Relaxed structures: HgInTeI

Biaxial strain was applied to HgInTeI in the (0001) plane. Positive strain is tensile. Indices refer to the conventional cell of the ordered crystal (P3m1). The atoms and the rest of the lattice relaxed, so that the only stress is the imposed one.

HgInTeI (P3m1), relaxed in LDA (VASP):
{"group": "P3m1", "cell": {"a": 4.284, "c": 8.645}, "sites": [["Hg", "1a", 0, 0, 0.0258], ["I", "1c", "2/3", "1/3", 0.2141], ["In", "1a", 0, 0, 0.7202], ["Te", "1b", "1/3", "2/3", 0.5645]]}

HgInTeI (P3m1), relaxed in optB88-vdW (SIESTA):
{"group": "P3m1", "cell": {"a": 4.379, "c": 8.983}, "sites": [["Hg", "1a", 0, 0, 0.0236], ["I", "1c", "2/3", "1/3", 0.2119], ["In", "1a", 0, 0, 0.7226], ["Te", "1b", "1/3", "2/3", 0.5665]]}

HgInTeI (P3m1), -1.6% biaxial strain in the (0001) plane, relaxed in HSE06+D3 (VASP):
{"group": "P3m1", "cell": {"a": 4.268, "c": 9.3}, "sites": [["Hg", "1a", 0, 0, 0.0155], ["I", "1c", "2/3", "1/3", 0.1994], ["In", "1a", 0, 0, 0.7287], ["Te", "1b", "1/3", "2/3", 0.5811]]}

HgInTeI (P3m1), -1.6% biaxial strain in the (0001) plane, relaxed in rVV10 (our DFT code):
{"group": "P3m1", "cell": {"a": 4.357, "c": 9.035}, "sites": [["Hg", "1a", 0, 0, 0.0217], ["I", "1c", "2/3", "1/3", 0.2168], ["In", "1a", 0, 0, 0.7204], ["Te", "1b", "1/3", "2/3", 0.5657]]}

HgInTeI (P3m1), -1.6% biaxial strain in the (0001) plane, relaxed in r2SCAN+D3(BJ) (our DFT code):
{"group": "P3m1", "cell": {"a": 4.256, "c": 9.2}, "sites": [["Hg", "1a", 0, 0, 0.0161], ["I", "1c", "2/3", "1/3", 0.2054], ["In", "1a", 0, 0, 0.7271], ["Te", "1b", "1/3", "2/3", 0.5761]]}

HgInTeI (P3m1), -1.6% biaxial strain in the (0001) plane, relaxed in LDA (VASP):
{"group": "P3m1", "cell": {"a": 4.216, "c": 8.795}, "sites": [["Hg", "1a", 0, 0, 0.0231], ["I", "1c", "2/3", "1/3", 0.2131], ["In", "1a", 0, 0, 0.723], ["Te", "1b", "1/3", "2/3", 0.5654]]}

HgInTeI (P3m1), -1.6% biaxial strain in the (0001) plane, relaxed in optB88-vdW (SIESTA):
{"group": "P3m1", "cell": {"a": 4.309, "c": 9.118}, "sites": [["Hg", "1a", 0, 0, 0.0211], ["I", "1c", "2/3", "1/3", 0.2118], ["In", "1a", 0, 0, 0.7248], ["Te", "1b", "1/3", "2/3", 0.5669]]}

HgInTeI (P3m1), -0.8% biaxial strain in the (0001) plane, relaxed in HSE06+D3 (VASP):
{"group": "P3m1", "cell": {"a": 4.303, "c": 9.24}, "sites": [["Hg", "1a", 0, 0, 0.0164], ["I", "1c", "2/3", "1/3", 0.1994], ["In", "1a", 0, 0, 0.7276], ["Te", "1b", "1/3", "2/3", 0.5812]]}

HgInTeI (P3m1), -0.8% biaxial strain in the (0001) plane, relaxed in rVV10 (our DFT code):
{"group": "P3m1", "cell": {"a": 4.392, "c": 8.965}, "sites": [["Hg", "1a", 0, 0, 0.0229], ["I", "1c", "2/3", "1/3", 0.2172], ["In", "1a", 0, 0, 0.7191], ["Te", "1b", "1/3", "2/3", 0.5654]]}

HgInTeI (P3m1), -0.8% biaxial strain in the (0001) plane, relaxed in r2SCAN+D3(BJ) (our DFT code):
{"group": "P3m1", "cell": {"a": 4.29, "c": 9.139}, "sites": [["Hg", "1a", 0, 0, 0.017], ["I", "1c", "2/3", "1/3", 0.2055], ["In", "1a", 0, 0, 0.726], ["Te", "1b", "1/3", "2/3", 0.5761]]}

HgInTeI (P3m1), -0.8% biaxial strain in the (0001) plane, relaxed in LDA (VASP):
{"group": "P3m1", "cell": {"a": 4.25, "c": 8.722}, "sites": [["Hg", "1a", 0, 0, 0.0244], ["I", "1c", "2/3", "1/3", 0.2135], ["In", "1a", 0, 0, 0.7217], ["Te", "1b", "1/3", "2/3", 0.565]]}

HgInTeI (P3m1), -0.8% biaxial strain in the (0001) plane, relaxed in optB88-vdW (SIESTA):
{"group": "P3m1", "cell": {"a": 4.344, "c": 9.05}, "sites": [["Hg", "1a", 0, 0, 0.0223], ["I", "1c", "2/3", "1/3", 0.2119], ["In", "1a", 0, 0, 0.7237], ["Te", "1b", "1/3", "2/3", 0.5667]]}

HgInTeI (P3m1), +0.8% biaxial strain in the (0001) plane, relaxed in HSE06+D3 (VASP):
{"group": "P3m1", "cell": {"a": 4.372, "c": 9.105}, "sites": [["Hg", "1a", 0, 0, 0.0186], ["I", "1c", "2/3", "1/3", 0.1998], ["In", "1a", 0, 0, 0.7252], ["Te", "1b", "1/3", "2/3", 0.5809]]}

HgInTeI (P3m1), +0.8% biaxial strain in the (0001) plane, relaxed in rVV10 (our DFT code):
{"group": "P3m1", "cell": {"a": 4.463, "c": 8.824}, "sites": [["Hg", "1a", 0, 0, 0.0254], ["I", "1c", "2/3", "1/3", 0.218], ["In", "1a", 0, 0, 0.7164], ["Te", "1b", "1/3", "2/3", 0.5648]]}

HgInTeI (P3m1), +0.8% biaxial strain in the (0001) plane, relaxed in r2SCAN+D3(BJ) (our DFT code):
{"group": "P3m1", "cell": {"a": 4.36, "c": 9.013}, "sites": [["Hg", "1a", 0, 0, 0.0191], ["I", "1c", "2/3", "1/3", 0.2058], ["In", "1a", 0, 0, 0.7236], ["Te", "1b", "1/3", "2/3", 0.5761]]}

HgInTeI (P3m1), +0.8% biaxial strain in the (0001) plane, relaxed in LDA (VASP):
{"group": "P3m1", "cell": {"a": 4.319, "c": 8.567}, "sites": [["Hg", "1a", 0, 0, 0.0273], ["I", "1c", "2/3", "1/3", 0.2146], ["In", "1a", 0, 0, 0.7187], ["Te", "1b", "1/3", "2/3", 0.564]]}

HgInTeI (P3m1), +0.8% biaxial strain in the (0001) plane, relaxed in optB88-vdW (SIESTA):
{"group": "P3m1", "cell": {"a": 4.414, "c": 8.911}, "sites": [["Hg", "1a", 0, 0, 0.0249], ["I", "1c", "2/3", "1/3", 0.2121], ["In", "1a", 0, 0, 0.7214], ["Te", "1b", "1/3", "2/3", 0.5661]]}

HgInTeI (P3m1), +1.6% biaxial strain in the (0001) plane, relaxed in HSE06+D3 (VASP):
{"group": "P3m1", "cell": {"a": 4.407, "c": 9.044}, "sites": [["Hg", "1a", 0, 0, 0.0196], ["I", "1c", "2/3", "1/3", 0.1999], ["In", "1a", 0, 0, 0.7241], ["Te", "1b", "1/3", "2/3", 0.581]]}

HgInTeI (P3m1), +1.6% biaxial strain in the (0001) plane, relaxed in rVV10 (our DFT code):
{"group": "P3m1", "cell": {"a": 4.498, "c": 8.75}, "sites": [["Hg", "1a", 0, 0, 0.0268], ["I", "1c", "2/3", "1/3", 0.2184], ["In", "1a", 0, 0, 0.7149], ["Te", "1b", "1/3", "2/3", 0.5645]]}

HgInTeI (P3m1), +1.6% biaxial strain in the (0001) plane, relaxed in r2SCAN+D3(BJ) (our DFT code):
{"group": "P3m1", "cell": {"a": 4.394, "c": 8.949}, "sites": [["Hg", "1a", 0, 0, 0.0201], ["I", "1c", "2/3", "1/3", 0.206], ["In", "1a", 0, 0, 0.7224], ["Te", "1b", "1/3", "2/3", 0.576]]}

HgInTeI (P3m1), +1.6% biaxial strain in the (0001) plane, relaxed in LDA (VASP):
{"group": "P3m1", "cell": {"a": 4.353, "c": 8.49}, "sites": [["Hg", "1a", 0, 0, 0.0287], ["I", "1c", "2/3", "1/3", 0.2152], ["In", "1a", 0, 0, 0.7172], ["Te", "1b", "1/3", "2/3", 0.5635]]}

HgInTeI (P3m1), +1.6% biaxial strain in the (0001) plane, relaxed in optB88-vdW (SIESTA):
{"group": "P3m1", "cell": {"a": 4.449, "c": 8.837}, "sites": [["Hg", "1a", 0, 0, 0.0264], ["I", "1c", "2/3", "1/3", 0.2125], ["In", "1a", 0, 0, 0.7201], ["Te", "1b", "1/3", "2/3", 0.5656]]}

HgInTeI (P3m1), +1.6% biaxial strain in the (0001) plane, other dimensions held, relaxed in HSE06+D3 (VASP):
{"group": "P3m1", "cell": {"a": 4.407, "c": 9.182}, "sites": [["Hg", "1a", 0, 0, 0.0176], ["I", "1c", "2/3", "1/3", 0.1957], ["In", "1a", 0, 0, 0.7263], ["Te", "1b", "1/3", "2/3", 0.5849]]}

HgInTeI (P3m1), +1.6% biaxial strain in the (0001) plane, other dimensions held, relaxed in rVV10 (our DFT code):
{"group": "P3m1", "cell": {"a": 4.498, "c": 8.896}, "sites": [["Hg", "1a", 0, 0, 0.0248], ["I", "1c", "2/3", "1/3", 0.2149], ["In", "1a", 0, 0, 0.7171], ["Te", "1b", "1/3", "2/3", 0.5678]]}

HgInTeI (P3m1), +1.6% biaxial strain in the (0001) plane, other dimensions held, relaxed in r2SCAN+D3(BJ) (our DFT code):
{"group": "P3m1", "cell": {"a": 4.394, "c": 9.078}, "sites": [["Hg", "1a", 0, 0, 0.0183], ["I", "1c", "2/3", "1/3", 0.2023], ["In", "1a", 0, 0, 0.7245], ["Te", "1b", "1/3", "2/3", 0.5795]]}

HgInTeI (P3m1), +1.6% biaxial strain in the (0001) plane, other dimensions held, relaxed in LDA (VASP):
{"group": "P3m1", "cell": {"a": 4.353, "c": 8.646}, "sites": [["Hg", "1a", 0, 0, 0.0263], ["I", "1c", "2/3", "1/3", 0.2107], ["In", "1a", 0, 0, 0.7197], ["Te", "1b", "1/3", "2/3", 0.5678]]}

HgInTeI (P3m1), +1.6% biaxial strain in the (0001) plane, other dimensions held, relaxed in optB88-vdW (SIESTA):
{"group": "P3m1", "cell": {"a": 4.449, "c": 8.983}, "sites": [["Hg", "1a", 0, 0, 0.0243], ["I", "1c", "2/3", "1/3", 0.2086], ["In", "1a", 0, 0, 0.7224], ["Te", "1b", "1/3", "2/3", 0.5693]]}
